Relaxed structures: CrF3

In CrF3, one Cr atom in 8 was replaced by Mn, Fe or Zn. All runs used one cell of 32 atoms, in which the atoms and the lattice relaxed.

CrF3 (R-3c), spin-polarized, relaxed in PBEsol+U (SIESTA):
{"group": "R-3c", "cell": {"a": 4.819, "c": 13.385}, "sites": [["Cr", "6b", 0, 0, 0], ["F", "18e", 0, 0.3483, 0.75]]}

Mn substituting for Cr in CrF3 (R-3c), 1 in 8, spin-polarized, relaxed in r2SCAN (VASP):
{"group": "R-3", "cell": {"a": 9.827, "c": 13.321}, "sites": [["Cr", "3a", 0, 0, 0], ["Cr", "9d", 0, 0.5, 0.5], ["Cr", "9e", 0, 0.5, 0], ["F", "18f", 0.0003, 0.1838, 0.7498], ["F", "18f", 0.0005, 0.3166, 0.2496], ["F", "18f", 0.0172, 0.1674, 0.4161], ["F", "18f", 0.0173, 0.8505, 0.9167], ["Mn", "3b", 0, 0, 0.5]]}

Mn substituting for Cr in CrF3 (R-3c), 1 in 8, spin-polarized, relaxed in PBEsol (GPAW):
{"group": "R-3", "cell": {"a": 9.841, "c": 13.281}, "sites": [["Cr", "3a", 0, 0, 0], ["Cr", "9d", 0, 0.5, 0.5], ["Cr", "9e", 0, 0.5, 0], ["F", "18f", 0.0007, 0.1849, 0.7496], ["F", "18f", 0.0017, 0.3162, 0.2486], ["F", "18f", 0.0164, 0.1705, 0.4139], ["F", "18f", 0.0189, 0.852, 0.9169], ["Mn", "3b", 0, 0, 0.5]]}

Fe substituting for Cr in CrF3 (R-3c), 1 in 8, spin-polarized, relaxed in r2SCAN (VASP):
{"group": "R-3", "cell": {"a": 9.839, "c": 13.319}, "sites": [["Cr", "3a", 0, 0, 0], ["Cr", "9d", 0, 0.5, 0.5], ["Cr", "9e", 0, 0.5, 0], ["F", "18f", 0.0005, 0.1842, 0.7496], ["F", "18f", 0.0007, 0.3164, 0.2494], ["F", "18f", 0.0175, 0.1674, 0.4162], ["F", "18f", 0.0178, 0.851, 0.9168], ["Fe", "3b", 0, 0, 0.5]]}

Fe substituting for Cr in CrF3 (R-3c), 1 in 8, spin-polarized, relaxed in PBEsol (GPAW):
{"group": "R-3", "cell": {"a": 9.873, "c": 13.268}, "sites": [["Cr", "3a", 0, 0, 0], ["Cr", "9d", 0, 0.5, 0.5], ["Cr", "9e", 0, 0.5, 0], ["F", "18f", 0.0009, 0.186, 0.7496], ["F", "18f", 0.0012, 0.315, 0.2488], ["F", "18f", 0.0178, 0.1686, 0.4151], ["F", "18f", 0.0198, 0.853, 0.9169], ["Fe", "3b", 0, 0, 0.5]]}

Zn substituting for Cr in CrF3 (R-3c), 1 in 8, spin-polarized, relaxed in r2SCAN (VASP):
{"group": "R-3", "cell": {"a": 9.794, "c": 13.313}, "sites": [["Cr", "3a", 0, 0, 0], ["Cr", "9d", 0, 0.5, 0.5], ["Cr", "9e", 0, 0.5, 0], ["F", "18f", 0.0007, 0.183, 0.7499], ["F", "18f", 0.0013, 0.3166, 0.2492], ["F", "18f", 0.0172, 0.174, 0.4128], ["F", "18f", 0.0178, 0.8505, 0.917], ["Zn", "3b", 0, 0, 0.5]]}

Zn substituting for Cr in CrF3 (R-3c), 1 in 8, spin-polarized, relaxed in PBEsol (GPAW):
{"group": "R-3", "cell": {"a": 9.835, "c": 13.251}, "sites": [["Cr", "3a", 0, 0, 0], ["Cr", "9d", 0, 0.5, 0.5], ["Cr", "9e", 0, 0.5, 0], ["F", "18f", 0.001, 0.3145, 0.2488], ["F", "18f", 0.0011, 0.185, 0.75], ["F", "18f", 0.0186, 0.1746, 0.4129], ["F", "18f", 0.0196, 0.8524, 0.9171], ["Zn", "3b", 0, 0, 0.5]]}

Zn substituting for Cr in CrF3 (R-3c), 1 in 8, spin-polarized, relaxed in PBEsol+U (SIESTA):
{"group": "R-3", "cell": {"a": 9.615, "c": 13.397}, "sites": [["Cr", "3a", 0, 0, 0], ["Cr", "9d", 0, 0.5, 0.5], ["Cr", "9e", 0, 0.5, 0], ["F", "18f", 0.0004, 0.1735, 0.75], ["F", "18f", 0.0018, 0.327, 0.2493], ["F", "18f", 0.0076, 0.8406, 0.9169], ["F", "18f", 0.0085, 0.1737, 0.4132], ["Zn", "3b", 0, 0, 0.5]]}
